Relaxed structures: CdI2

In a sheet of CdI2, one Cd atom in 12 was replaced by Al, Ag or Hg. All runs used one cell of 36 atoms, in which the atoms and the in-plane lattice relaxed.

A sheet of CdI2, relaxed in r2SCAN:
36
Lattice="12.8627 -7.4263 0 0 14.8526 0 0 0 16.499" pbc="T T F"
I 8.575 -4.951 6.535
I 2.144 -1.238 6.535
I 6.431 -1.238 6.535
I 10.719 -1.238 6.535
I 0 2.475 6.535
I 4.288 2.475 6.535
I 8.575 2.475 6.535
I 2.144 6.189 6.535
I 6.431 6.189 6.535
I 10.719 6.189 6.535
I 0 9.902 6.535
I 4.288 9.902 6.535
Cd 10.719 -6.189 8.249
Cd 4.288 -2.475 8.249
Cd 8.575 -2.475 8.249
Cd 2.144 1.238 8.249
Cd 6.431 1.238 8.249
Cd 10.719 1.238 8.249
Cd 0 4.951 8.249
Cd 4.288 4.951 8.249
Cd 8.575 4.951 8.249
Cd 2.144 8.664 8.249
Cd 6.431 8.664 8.249
Cd 0 12.377 8.249
I 6.431 -3.713 9.964
I 10.719 -3.713 9.964
I 0 0 9.964
I 4.288 0 9.964
I 8.575 0 9.964
I 2.144 3.713 9.964
I 6.431 3.713 9.964
I 10.719 3.713 9.964
I 0 7.426 9.964
I 4.288 7.426 9.964
I 8.575 7.426 9.964
I 2.144 11.139 9.964

Al substituting for Cd in a sheet of CdI2, 1 in 12, relaxed in r2SCAN:
36
Lattice="12.8277 -7.4061 0 0 14.8122 0 0 0 16.499" pbc="T T F"
I 8.567 -4.939 6.53
I 2.138 -1.183 6.543
I 6.412 -1.233 6.533
I 10.698 -1.247 6.53
I 0.044 2.443 6.543
I 4.232 2.443 6.543
I 8.536 2.468 6.53
I 2.138 6.17 6.533
I 6.405 6.159 6.53
I 10.691 6.173 6.533
I 0.007 9.889 6.53
I 4.269 9.889 6.53
Cd 10.698 -6.172 8.249
Cd 4.272 -2.462 8.249
Cd 8.552 -2.469 8.249
Al 2.138 1.234 8.249
Cd 6.406 1.234 8.249
Cd 10.69 1.234 8.249
Cd 0.004 4.93 8.249
Cd 4.272 4.93 8.249
Cd 8.552 4.937 8.249
Cd 2.138 8.64 8.249
Cd 6.414 8.64 8.249
Cd 0.004 12.35 8.249
I 6.405 -3.69 9.968
I 10.691 -3.704 9.966
I 0.044 0.026 9.956
I 4.232 0.026 9.956
I 8.536 0.001 9.968
I 2.138 3.652 9.956
I 6.412 3.702 9.966
I 10.698 3.716 9.968
I 0.007 7.392 9.968
I 4.269 7.392 9.968
I 8.567 7.407 9.968
I 2.138 11.111 9.966

Al substituting for Cd in a sheet of CdI2, 1 in 12, relaxed in PBEsol:
36
Lattice="12.6048 -7.2774 0 0 14.5547 0 0 0 16.499" pbc="T T F"
I 8.417 -4.847 6.524
I 6.286 -1.204 6.544
I 10.507 -1.227 6.524
I 8.389 2.431 6.524
I 2.101 6.046 6.544
I 6.3 6.05 6.524
I 10.52 6.074 6.544
I 0.011 9.713 6.524
I 4.19 9.713 6.524
I 2.101 -1.054 6.596
I 0.137 2.346 6.596
I 4.064 2.346 6.596
Cd 8.403 -2.426 8.249
Cd 12.59 -2.4 8.249
Al 2.101 1.213 8.249
Cd 6.332 1.213 8.249
Cd 10.504 1.213 8.249
Cd 12.59 4.826 8.249
Cd 4.216 4.877 8.249
Cd 8.403 4.852 8.249
Cd 2.101 8.49 8.249
Cd 6.302 8.49 8.249
Cd 10.475 8.49 8.249
Cd 4.216 12.104 8.249
I 0.137 0.079 9.902
I 4.064 0.079 9.902
I 2.101 3.48 9.902
I 6.3 -3.624 9.975
I 10.52 -3.648 9.954
I 8.389 -0.005 9.975
I 6.286 3.629 9.954
I 10.507 3.653 9.975
I 0.011 7.268 9.975
I 4.19 7.268 9.975
I 8.417 7.272 9.975
I 2.101 10.934 9.954

Ag substituting for Cd in a sheet of CdI2, 1 in 12, spin-polarized, relaxed in r2SCAN:
36
Lattice="12.8393 -7.4128 0 0 14.8256 0 0 0 16.499" pbc="T T F"
I 8.566 -4.946 6.532
I 6.426 -1.239 6.53
I 10.706 -1.239 6.532
I 8.553 2.467 6.532
I 2.14 6.185 6.53
I 6.413 6.174 6.532
I 10.693 6.173 6.53
I 0 9.891 6.532
I 4.28 9.891 6.532
I 2.14 -1.214 6.552
I 0.019 2.46 6.552
I 4.261 2.46 6.552
Cd 10.711 -6.177 8.249
Cd 4.274 -2.461 8.249
Cd 8.56 -2.471 8.249
Ag 2.14 1.235 8.249
Cd 6.408 1.235 8.249
Cd 10.699 1.235 8.249
Cd 0.006 4.932 8.249
Cd 4.274 4.932 8.249
Cd 8.56 4.942 8.249
Cd 2.14 8.648 8.249
Cd 6.42 8.648 8.249
Cd 0.006 12.364 8.249
I 0.019 0.011 9.946
I 4.261 0.011 9.946
I 2.14 3.685 9.946
I 6.413 -3.703 9.967
I 10.693 -3.702 9.969
I 8.553 0.004 9.967
I 6.426 3.71 9.969
I 10.706 3.71 9.967
I 0 7.405 9.967
I 4.28 7.405 9.967
I 8.566 7.417 9.967
I 2.14 11.111 9.969

Ag substituting for Cd in a sheet of CdI2, 1 in 12, spin-polarized, relaxed in PBEsol:
36
Lattice="12.6243 -7.2887 0 0 14.5773 0 0 0 16.499" pbc="T T F"
I 8.424 -4.865 6.541
I 6.323 -1.221 6.539
I 10.529 -1.219 6.541
I 8.408 2.424 6.541
I 12.623 2.439 6.541
I 2.104 6.086 6.539
I 6.303 6.07 6.541
I 10.51 6.068 6.539
I 4.209 9.728 6.541
I 2.104 -1.179 6.571
I 0.031 2.412 6.571
I 4.177 2.412 6.571
Cd 10.533 -6.074 8.249
Cd 4.202 -2.419 8.249
Cd 8.416 -2.43 8.249
Ag 2.104 1.215 8.249
Cd 6.299 1.215 8.249
Cd 10.52 1.215 8.249
Cd 0.006 4.848 8.249
Cd 4.202 4.848 8.249
Cd 8.416 4.859 8.249
Cd 2.104 8.503 8.249
Cd 6.312 8.503 8.249
Cd 0.006 12.159 8.249
I 0.031 0.018 9.927
I 4.177 0.018 9.927
I 2.104 3.608 9.927
I 10.51 -3.638 9.96
I 8.408 0.006 9.957
I 12.623 -0.01 9.957
I 10.529 3.648 9.957
I 6.323 3.65 9.96
I 4.209 7.279 9.957
I 8.424 7.295 9.957
I 2.104 10.921 9.96
I 6.303 10.937 9.957

Hg substituting for Cd in a sheet of CdI2, 1 in 12, relaxed in r2SCAN:
36
Lattice="12.8721 -7.4317 0 0 14.8635 0 0 0 16.499" pbc="T T F"
I 8.578 -4.953 6.535
I 12.848 -4.941 6.526
I 6.436 -1.239 6.534
I 10.724 -1.237 6.535
I 4.314 2.491 6.526
I 8.584 2.478 6.535
I 2.145 6.194 6.534
I 6.438 6.195 6.535
I 10.726 6.193 6.534
I -0.001 9.906 6.535
I 4.291 9.906 6.535
I 2.145 13.597 6.526
Cd 8.581 -2.477 8.249
Cd 12.87 -2.474 8.249
Hg 2.145 1.239 8.249
Cd 6.44 1.239 8.249
Cd 10.727 1.239 8.249
Cd 4.293 4.958 8.249
Cd 8.581 4.954 8.249
Cd 12.87 4.951 8.249
Cd 2.145 8.67 8.249
Cd 6.436 8.67 8.249
Cd 10.723 8.67 8.249
Cd 4.293 12.383 8.249
I 6.438 -3.718 9.963
I 10.726 -3.716 9.964
I 4.314 -0.014 9.972
I 8.584 -0.001 9.963
I 2.145 3.743 9.972
I 6.436 3.716 9.964
I 10.724 3.714 9.963
I -0.001 7.435 9.963
I 4.291 7.435 9.963
I 8.578 7.431 9.963
I 12.848 7.418 9.972
I 2.145 11.147 9.964

Hg substituting for Cd in a sheet of CdI2, 1 in 12, relaxed in PBEsol:
36
Lattice="12.6683 -7.3141 0 0 14.6281 0 0 0 16.499" pbc="T T F"
I 8.442 -4.875 6.546
I 12.644 -4.862 6.54
I 6.335 -1.22 6.545
I 10.554 -1.217 6.546
I 8.449 2.439 6.546
I 4.247 2.452 6.54
I 2.111 6.096 6.545
I 6.337 6.097 6.546
I 10.556 6.094 6.545
I -0.001 9.749 6.546
I 4.223 9.749 6.546
I 2.111 13.381 6.54
Cd 8.446 -2.438 8.249
Cd 12.666 -2.433 8.249
Hg 2.111 1.219 8.249
Cd 6.34 1.219 8.249
Cd 10.557 1.219 8.249
Cd 4.225 4.881 8.249
Cd 8.446 4.876 8.249
Cd 12.666 4.871 8.249
Cd 2.111 8.533 8.249
Cd 6.334 8.533 8.249
Cd 10.552 8.533 8.249
Cd 4.225 12.185 8.249
I 6.337 -3.659 9.952
I 10.556 -3.656 9.953
I 4.247 -0.014 9.958
I 8.449 -0.001 9.952
I 2.111 3.685 9.958
I 6.335 3.658 9.953
I 10.554 3.655 9.952
I -0.001 7.317 9.952
I 4.223 7.317 9.952
I 8.442 7.313 9.952
I 12.644 7.3 9.958
I 2.111 10.97 9.953
